Tetragonal PbLa2Nb2O9 from first principles

PbLa2Nb2O9 was modelled from BaBi2Nb2O9 (I4/mmm) by replacing Bi by La, then replacing Ba by Pb.

Method
We optimised the atoms and lattice with plane-wave HSE06 in VASP, keeping the symmetry. For comparison we relaxed it with r2SCAN (VASP) and the machine-learned potential MACE-MPA-0.

Computing times, on virtual CPUs of a shared Intel Xeon server
Method | k-points | One run
HSE06 (VASP) | 3×3×3 | 11 min on 16 CPUs
r2SCAN (VASP) | 6×6×6 | 3.5 min on 4 CPUs
rMS-RPBEl (VASP) | 6×6×6 | 6.3 min on 2 CPUs
LAK (VASP) | 6×6×6 | 9.5 min on 2 CPUs
PBE0 (VASP) | 3×3×3 | 5.7 min on 16 CPUs
MACE-MPA-0 | n/a | under 1 s on 1 CPU
One run is the wall time to compute the 14-atom cell from scratch, at fixed geometry with those k-points, plus any analysis of its bands, orbitals and charges, which differs between methods. Semilocal runs correct the energies, forces and stresses of HSE06 (VASP) for a coarse k-mesh, and a single run's time leaves them out.

A machine-learned potential finds that this structure, once disturbed, distorts and gains at least 41 meV per atom. Spin-orbit coupling is left out of the properties listed below, though the crystal holds Pb. The HSE06 k-mesh is coarse, which can put its gap about 0.1 eV off.

Structure
The crystal is tetragonal, I4/mmm (No. 139), with a = 3.949 Å, c = 25.100 Å. Its sites are O 2b (0, 0, 1/2), 4d (0, 1/2, 1/4), 4e (0, 0, 0.3418), 8g (0, 1/2, 0.0787); Nb 4e (0, 0, 0.4148); Pb 2a (0, 0, 0); La 4e (0, 0, 0.2000). La has 4 O at 2.34 Å; Nb has 6 O at 1.83 to 2.14 Å.

Stability
At 0 K, MACE-MPA-0 finds it unstable against strain.

Properties
Property | Method and value
Band gap (eV) | HSE06 gives 2.63, r2SCAN gives 1.84
Formation energy (eV/atom) | HSE06 gives −2.909, r2SCAN gives −3.072, MACE-MPA-0 gives −2.870
Volume per atom (Å³) | HSE06 gives 13.98, r2SCAN gives 14.03, MACE-MPA-0 gives 14.57
Harmonic-mean electron mass (m_e) | r2SCAN gives 0.474
Harmonic-mean hole mass (m_e) | r2SCAN gives 0.98

In HSE06 the gap is indirect; the conduction edge is mainly Nb d. PBE0 typically makes a semiconductor's gap 0.5 eV too wide. The hybrid PBE0 in the program VASP disagrees on the band gap, giving 3.41 eV.